Relaxed structures: GaSb

In GaSb at 2 GPa, every Sb atom was replaced by P, As or Bi. Each began in the structure of GaSb, and the atoms and the lattice relaxed at 2 GPa within its symmetry.

GaSb (P63mc), at 2 GPa, relaxed in WC (GPAW):
{"group": "P6_3mc", "cell": {"a": 4.258, "c": 7.023}, "sites": [["Ga", "2b", "1/3", "2/3", 0.0007], ["Sb", "2b", "1/3", "2/3", 0.3744]]}

GaSb (P63mc), at 2 GPa, relaxed in LAK (VASP):
{"group": "P6_3mc", "cell": {"a": 4.357, "c": 7.194}, "sites": [["Ga", "2b", "1/3", "2/3", 0.001], ["Sb", "2b", "1/3", "2/3", 0.3741]]}

GaSb (P63mc), at 2 GPa, relaxed in vdW-DF-cx (SIESTA):
{"group": "P6_3mc", "cell": {"a": 4.298, "c": 7.096}, "sites": [["Ga", "2b", "1/3", "2/3", 0.0008], ["Sb", "2b", "1/3", "2/3", 0.3743]]}

GaP (P63mc), at 2 GPa, relaxed in r2SCAN (our DFT code):
{"group": "P6_3mc", "cell": {"a": 3.814, "c": 6.293}, "sites": [["Ga", "2b", "1/3", "2/3", 0.0007], ["P", "2b", "1/3", "2/3", 0.3744]]}

GaP (P63mc), at 2 GPa, relaxed in WC (GPAW):
{"group": "P6_3mc", "cell": {"a": 3.836, "c": 6.324}, "sites": [["Ga", "2b", "1/3", "2/3", 0.0007], ["P", "2b", "1/3", "2/3", 0.3744]]}

GaP (P63mc), at 2 GPa, relaxed in LAK (VASP):
{"group": "P6_3mc", "cell": {"a": 3.862, "c": 6.382}, "sites": [["Ga", "2b", "1/3", "2/3", 0.0015], ["P", "2b", "1/3", "2/3", 0.3736]]}

GaP (P63mc), at 2 GPa, relaxed in vdW-DF-cx (SIESTA):
{"group": "P6_3mc", "cell": {"a": 3.845, "c": 6.353}, "sites": [["Ga", "2b", "1/3", "2/3", 0.0009], ["P", "2b", "1/3", "2/3", 0.3742]]}

GaAs (P63mc), at 2 GPa, relaxed in r2SCAN (our DFT code):
{"group": "P6_3mc", "cell": {"a": 3.959, "c": 6.531}, "sites": [["As", "2b", "1/3", "2/3", 0.3744], ["Ga", "2b", "1/3", "2/3", 0.0007]]}

GaAs (P63mc), at 2 GPa, relaxed in PBEsol (our DFT code):
{"group": "P6_3mc", "cell": {"a": 3.952, "c": 6.515}, "sites": [["As", "2b", "1/3", "2/3", 0.3744], ["Ga", "2b", "1/3", "2/3", 0.0007]]}

GaAs (P63mc), at 2 GPa, relaxed in WC (GPAW):
{"group": "P6_3mc", "cell": {"a": 3.974, "c": 6.552}, "sites": [["As", "2b", "1/3", "2/3", 0.3744], ["Ga", "2b", "1/3", "2/3", 0.0007]]}

GaAs (P63mc), at 2 GPa, relaxed in LAK (VASP):
{"group": "P6_3mc", "cell": {"a": 4.026, "c": 6.628}, "sites": [["As", "2b", "1/3", "2/3", 0.3748], ["Ga", "2b", "1/3", "2/3", 0.0003]]}

GaAs (P63mc), at 2 GPa, relaxed in vdW-DF-cx (SIESTA):
{"group": "P6_3mc", "cell": {"a": 4.0, "c": 6.593}, "sites": [["As", "2b", "1/3", "2/3", 0.3744], ["Ga", "2b", "1/3", "2/3", 0.0007]]}

GaBi (P63mc), at 2 GPa, relaxed in r2SCAN (our DFT code):
{"group": "P6_3mc", "cell": {"a": 4.415, "c": 7.274}, "sites": [["Bi", "2b", "1/3", "2/3", 0.3746], ["Ga", "2b", "1/3", "2/3", 0.0005]]}

GaBi (P63mc), at 2 GPa, relaxed in PBEsol (our DFT code):
{"group": "P6_3mc", "cell": {"a": 4.4, "c": 7.237}, "sites": [["Bi", "2b", "1/3", "2/3", 0.3748], ["Ga", "2b", "1/3", "2/3", 0.0003]]}

GaBi (P63mc), at 2 GPa, relaxed in WC (GPAW):
{"group": "P6_3mc", "cell": {"a": 4.397, "c": 7.237}, "sites": [["Bi", "2b", "1/3", "2/3", 0.3747], ["Ga", "2b", "1/3", "2/3", 0.0004]]}

GaBi (P63mc), at 2 GPa, relaxed in LAK (VASP):
{"group": "P6_3mc", "cell": {"a": 4.526, "c": 7.446}, "sites": [["Bi", "2b", "1/3", "2/3", 0.375], ["Ga", "2b", "1/3", "2/3", 0.0001]]}

GaBi (P63mc), at 2 GPa, relaxed in vdW-DF-cx (SIESTA):
{"group": "P6_3mc", "cell": {"a": 4.446, "c": 7.319}, "sites": [["Bi", "2b", "1/3", "2/3", 0.3746], ["Ga", "2b", "1/3", "2/3", 0.0005]]}
